Trigonal RbUF6 from first principles

RbUF6 was modelled from CsUF6 (R-3) by replacing Cs by Rb.

Method
The geometry is from PBEsol (420 eV cutoff) under symmetry constraints. Values from the hybrid HSE06 follow a separate relaxation.

Computing times, on virtual CPUs of a shared AMD EPYC server
Method | k-points | One run
PBEsol | 5×5×5 | 30 s on 1 CPU
r2SCAN | 5×5×5 | 46 s on 1 CPU
HSE06 | 3×3×3 | 85 s on 2 CPUs
One run is the wall time to compute the 8-atom cell from scratch, at fixed geometry with those k-points, plus any analysis of its bands, orbitals and charges, which differs between methods. Semilocal runs correct the energies, forces and stresses of HSE06 for a coarse k-mesh, and a single run's time leaves them out.

In compounds of U, Np and Pu the orbital moment opposes the spin and is usually the larger, so a spin moment doesn't compare with a measured moment. Spin-orbit coupling is strong in a 5f shell, and a method leaves it out unless its name or settings say otherwise. Spin-orbit coupling splits 5f bands by about 1 eV, so the gaps, masses and densities of states of a method without it are rough. PBEsol: Without a Hubbard U, the 5f levels lie too near the Fermi level, and PBEsol's volumes for magnetic 5f compounds are typically 4 to 5% below the measured ones. HSE06: A partly filled 5f shell can settle in one of several states, which need not be the lowest, nor the same in every cell. The HSE06 k-mesh is coarse, which can put its gap about 0.05 eV off. Bulk RbUF6 was computed with parallel spins. At its relaxed geometry under PBEsol, the lower of two antiparallel starts ends within 15 meV per magnetic atom, so the true order is left open.

Properties
Band gap (eV): PBEsol gives 0.80, HSE06 gives 4.34
Formation energy (eV/atom): PBEsol gives −3.389, HSE06 gives −3.700
Spin moment per atom (μB): PBEsol gives 0.12, HSE06 gives 0.12
Volume per atom (Å³): PBEsol gives 17.99, HSE06 gives 19.10

In PBEsol the valence edge is mainly U f; the conduction edge is mainly U f. LDA+U in a DFT program disagrees on the volume per atom, giving 15.43 Å³.

Experiment
A sample of this composition has been made, with a cell that fits C2/m (Scheibe et al., 2025).

Stability
At 0 K, PBEsol finds no imaginary vibration at the zone centre.

Structure
The crystal is trigonal (R-3). Its primitive cell in JSON:
{"lattice_angstrom": [[3.9196, 2.263, 2.7048], [-3.9196, 2.263, 2.7048], [0.0, -4.526, 2.7048]], "species": ["F", "F", "F", "F", "F", "F", "Rb", "U"], "fractional": [[0.9197, 0.3282, 0.2143], [0.3282, 0.2143, 0.9197], [0.7857, 0.0803, 0.6718], [0.6718, 0.7857, 0.0803], [0.0803, 0.6718, 0.7857], [0.2143, 0.9197, 0.3282], [0.5, 0.5, 0.5], [0.0, 0.0, 0.0]]}